Relaxed structures: CoGa2Al6

Films of CoGa2Al6 were cut with (001), (010), (100) or (110) faces. Each has the bulk's composition, and bare surfaces. Indices refer to the conventional cell of the ordered crystal (Immm). On the cubic axes of the simpler crystal in which Co and Ga aren't told apart, (001) is of the type {110}, (010) is of the type {100}, (100) is of the type {110} and (110) is of the type {111}. The in-plane lattice was held at the bulk's, and all atoms relaxed.

The (001) surface of CoGa2Al6 (Immm), 12.5 Å film, relaxed in r2SCAN:
18
Lattice="4.112 0 0 0 5.9533 0 0 0 23.3956" pbc="T T F"
Ga 0 0 6.331
Al 2.056 1.49 6.731
Al 2.056 4.463 6.731
Al 0 1.625 8.539
Co 2.056 2.977 8.537
Al 0 4.329 8.539
Al 2.056 1.601 10.461
Al 2.056 4.352 10.461
Ga 0 0 10.704
Ga 2.056 2.977 12.692
Al 0 1.376 12.935
Al 0 4.578 12.935
Co 0 0 14.859
Al 2.056 1.352 14.856
Al 2.056 4.601 14.856
Al 0 1.486 16.664
Al 0 4.467 16.664
Ga 2.056 2.977 17.065

The (001) surface of CoGa2Al6 (Immm), 12.5 Å film, relaxed in PBEsol:
18
Lattice="4.1167 0 0 0 5.9417 0 0 0 23.3956" pbc="T T F"
Ga 0 0 6.308
Al 2.058 1.502 6.72
Al 2.058 4.44 6.72
Al 0 1.617 8.54
Co 2.058 2.971 8.542
Al 0 4.324 8.54
Al 2.058 1.595 10.465
Al 2.058 4.347 10.465
Ga 0 0 10.703
Ga 2.058 2.971 12.692
Al 0 1.376 12.931
Al 0 4.565 12.931
Co 0 0 14.854
Al 2.058 1.354 14.856
Al 2.058 4.588 14.856
Al 0 1.469 16.675
Al 0 4.473 16.675
Ga 2.058 2.971 17.087

The (010) surface of CoGa2Al6 (Immm), 11.9 Å film, relaxed in r2SCAN:
36
Lattice="4.112 0 0 0 12.4649 0 0 0 24.6983" pbc="T T F"
Al 2.056 4.291 6.624
Al 2.056 8.174 6.624
Al 0 6.232 6.734
Ga 2.056 2.094 7.709
Ga 2.056 10.371 7.709
Co 2.056 6.232 7.92
Al 2.056 0 9.265
Al 2.056 4.271 9.332
Al 0 6.232 9.33
Al 2.056 8.193 9.332
Al 0 1.946 9.371
Al 0 10.519 9.371
Co 0 0 10.74
Ga 0 4.182 10.943
Ga 0 8.283 10.943
Al 2.056 0 11.961
Al 0 1.873 12.162
Al 0 10.592 12.162
Al 2.056 4.359 12.536
Al 2.056 8.106 12.536
Al 0 6.232 12.738
Ga 2.056 2.05 13.755
Ga 2.056 10.415 13.755
Co 2.056 6.232 13.958
Al 2.056 4.286 15.328
Al 2.056 8.179 15.328
Al 2.056 0 15.368
Al 0 1.961 15.366
Al 0 6.232 15.434
Al 0 10.504 15.366
Co 0 0 16.779
Ga 0 4.138 16.989
Ga 0 8.327 16.989
Al 2.056 0 17.964
Al 0 1.942 18.074
Al 0 10.523 18.074

The (010) surface of CoGa2Al6 (Immm), 11.9 Å film, relaxed in PBEsol:
36
Lattice="4.1167 0 0 0 12.4515 0 0 0 24.6983" pbc="T T F"
Al 2.058 4.298 6.626
Al 2.058 8.153 6.626
Al 0 6.226 6.749
Ga 2.058 2.076 7.687
Ga 2.058 10.376 7.687
Co 2.058 6.226 7.949
Al 2.058 0 9.275
Al 2.058 4.252 9.342
Al 0 6.226 9.347
Al 2.058 8.2 9.342
Al 0 1.962 9.365
Al 0 10.489 9.365
Co 0 0 10.724
Ga 0 4.179 10.955
Ga 0 8.273 10.955
Al 2.058 0 11.964
Al 0 1.868 12.159
Al 0 10.584 12.159
Al 2.058 4.358 12.54
Al 2.058 8.094 12.54
Al 0 6.226 12.735
Ga 2.058 2.047 13.743
Ga 2.058 10.404 13.743
Co 2.058 6.226 13.974
Al 2.058 4.264 15.334
Al 2.058 8.188 15.334
Al 2.058 0 15.351
Al 0 1.974 15.357
Al 0 6.226 15.423
Al 0 10.478 15.357
Co 0 0 16.749
Ga 0 4.15 17.011
Ga 0 8.301 17.011
Al 2.058 0 17.949
Al 0 1.927 18.073
Al 0 10.524 18.073

The (100) surface of CoGa2Al6 (Immm), 8.2 Å film, relaxed in r2SCAN:
36
Lattice="12.4649 0 0 0 5.9533 0 0 0 19.1749" pbc="T T F"
Ga 2.164 2.977 6.251
Ga 10.301 2.977 6.251
Al 0 1.514 6.556
Al 4.394 1.561 6.561
Al 8.071 1.561 6.561
Al 0 4.439 6.556
Al 4.394 4.392 6.561
Al 8.071 4.392 6.561
Co 6.232 2.977 6.766
Co 0 0 8.375
Al 1.971 1.421 8.428
Al 10.493 1.421 8.428
Al 1.971 4.532 8.428
Al 10.493 4.532 8.428
Ga 4.148 0 8.639
Ga 8.317 0 8.639
Al 6.232 1.668 8.712
Al 6.232 4.286 8.712
Al 0 1.309 10.463
Ga 2.084 2.977 10.536
Ga 10.381 2.977 10.536
Al 0 4.644 10.463
Al 4.261 1.555 10.747
Al 8.204 1.555 10.747
Al 4.261 4.398 10.747
Al 8.204 4.398 10.747
Co 6.232 2.977 10.799
Co 0 0 12.409
Al 1.839 1.416 12.614
Al 10.626 1.416 12.614
Al 6.232 1.462 12.618
Al 1.839 4.538 12.614
Al 6.232 4.491 12.618
Al 10.626 4.538 12.614
Ga 4.068 0 12.924
Ga 8.397 0 12.924

The (100) surface of CoGa2Al6 (Immm), 8.2 Å film, relaxed in PBEsol:
36
Lattice="12.4515 0 0 0 5.9417 0 0 0 19.1749" pbc="T T F"
Ga 2.19 2.971 6.206
Ga 10.261 2.971 6.206
Al 0 1.515 6.517
Al 0 4.427 6.517
Al 4.414 1.535 6.569
Al 8.037 1.535 6.569
Al 4.414 4.407 6.569
Al 8.037 4.407 6.569
Co 6.226 2.971 6.816
Co 0 0 8.334
Al 1.975 1.421 8.39
Al 10.476 1.421 8.39
Al 1.975 4.521 8.39
Al 10.476 4.521 8.39
Ga 4.143 0 8.677
Ga 8.309 0 8.677
Al 6.226 1.66 8.76
Al 6.226 4.282 8.76
Al 0 1.311 10.415
Al 0 4.63 10.415
Ga 2.083 2.971 10.498
Ga 10.369 2.971 10.498
Al 4.251 1.55 10.785
Al 8.201 1.55 10.785
Co 6.226 2.971 10.841
Al 4.251 4.391 10.785
Al 8.201 4.391 10.785
Co 0 0 12.359
Al 1.812 1.436 12.606
Al 10.64 1.436 12.606
Al 1.812 4.506 12.606
Al 10.64 4.506 12.606
Al 6.226 1.456 12.658
Al 6.226 4.486 12.658
Ga 4.035 0 12.969
Ga 8.416 0 12.969

The (110) surface of CoGa2Al6 (Immm), 13.5 Å film, relaxed in r2SCAN:
36
Lattice="7.2063 -0.0005 0 -3.5736 6.2578 0 0 0 25.0294" pbc="T T F"
Al 3.502 2.348 6.748
Al 0.303 4.206 6.748
Al 3.54 6.097 6.741
Ga 2.431 0.041 7.2
Ga -1.17 2.131 7.2
Co 2.457 4.233 7.57
Al 4.751 4.219 8.265
Al 1.308 6.218 8.265
Al 1.306 2.249 8.386
Al 2.338 0.214 9.94
Al -0.973 2.137 9.94
Al 2.403 4.14 9.92
Ga 4.834 0.095 10.836
Co 1.255 2.162 10.821
Ga -2.315 4.245 10.836
Al 3.482 2.178 11.618
Al 0.164 4.104 11.618
Al 0.139 0.239 11.756
Al 1.236 2.129 13.273
Al 5.099 0.19 13.411
Al -2.363 4.522 13.411
Co 0.12 0.206 14.208
Ga 3.747 2.273 14.193
Ga 0.116 4.381 14.193
Al 2.348 0.232 15.089
Al -0.963 2.154 15.089
Al 2.604 4.486 15.109
Al 0.069 0.119 16.643
Al 3.7 2.408 16.764
Al 0.257 4.407 16.764
Co 2.55 4.393 17.459
Ga 2.545 0.237 17.83
Ga -1.056 2.328 17.83
Al 5.079 0.02 18.281
Al 1.468 2.529 18.289
Al -2.501 4.42 18.281

The (110) surface of CoGa2Al6 (Immm), 13.5 Å film, relaxed in PBEsol:
36
Lattice="7.1988 -0.0001 0 -3.5696 6.2515 0 0 0 25.0294" pbc="T T F"
Al 3.5 2.356 6.737
Al 0.31 4.208 6.737
Al 3.536 6.091 6.73
Ga 2.431 0.046 7.169
Ga -1.166 2.133 7.169
Co 2.458 4.234 7.58
Al 4.758 4.217 8.273
Al 1.303 6.222 8.273
Al 1.304 2.247 8.385
Al 2.334 0.205 9.925
Al -0.98 2.129 9.925
Al 2.403 4.139 9.926
Ga 4.826 0.09 10.839
Co 1.251 2.155 10.816
Ga -2.314 4.235 10.839
Al 3.479 2.169 11.616
Al 0.158 4.097 11.616
Al 0.137 0.237 11.758
Al 1.236 2.129 13.271
Al 5.093 0.197 13.414
Al -2.354 4.521 13.414
Co 0.123 0.211 14.213
Ga 3.747 2.276 14.19
Ga 0.118 4.382 14.19
Al 2.353 0.237 15.104
Al -0.961 2.161 15.104
Al 2.6 4.479 15.103
Al 0.069 0.119 16.644
Al 3.7 2.395 16.757
Al 0.245 4.401 16.757
Co 2.545 4.383 17.449
Ga 2.539 0.233 17.861
Ga -1.057 2.32 17.861
Al 5.072 0.01 18.292
Al 1.467 2.526 18.3
Al -2.506 4.41 18.292
